CuCdScO3 (P3m1)

CuCdScO3 was built from CuZnInO3 (P3m1; itself made from Mg2ZnO3 by substitution) by replacing Zn by Cd, then replacing In by Sc.

We optimised the atoms and lattice with plane-wave r2SCAN in VASP, keeping the symmetry. For comparison we relaxed it with PBEsol (VASP) and the machine-learned potential MACE-MPA-0.

Computing times, on virtual CPUs of a shared Intel Xeon server
Method | k-points | One run
r2SCAN (VASP) | 12×12×5 | not given
r2SCAN (GPAW) | 12×12×5 | 3.4 min on 8 CPUs
PBEsol (VASP) | 12×12×5 | not given
SCAN (VASP) | 12×12×5 | not given
MACE-MPA-0 | n/a | under 1 s on 1 CPU
One run is the wall time to compute the 6-atom cell from scratch, at fixed geometry with those k-points, plus any analysis of its bands, orbitals and charges, which differs between methods.

A machine-learned potential finds that this structure, once disturbed, distorts and gains at least 176 meV per atom.

Method | Formation energy (eV/atom) | Volume per atom (Å³)
r2SCAN | −1.928 | 11.79
PBEsol | −1.760 | 11.56
MACE-MPA-0 | −1.838 | 12.56

It has no band gap in r2SCAN.

At 0 K, MACE-MPA-0 finds it unstable against strain.

Trigonal, P3m1 (No. 156), with a = 3.240 Å, c = 7.781 Å
O 1b (1/3, 2/3, 0.183), 1c (2/3, 1/3, 0.798), 1a (0, 0, 0.526)
Cu 1c (2/3, 1/3, 0.328)
Cd 1a (0, 0, 0.017)
Sc 1b (1/3, 2/3, 0.647)

Sc has 6 O at 2.09 to 2.21 Å; Cd has 6 O at 2.27 to 2.53 Å; Cu has 6 O at 2.18 to 2.42 Å.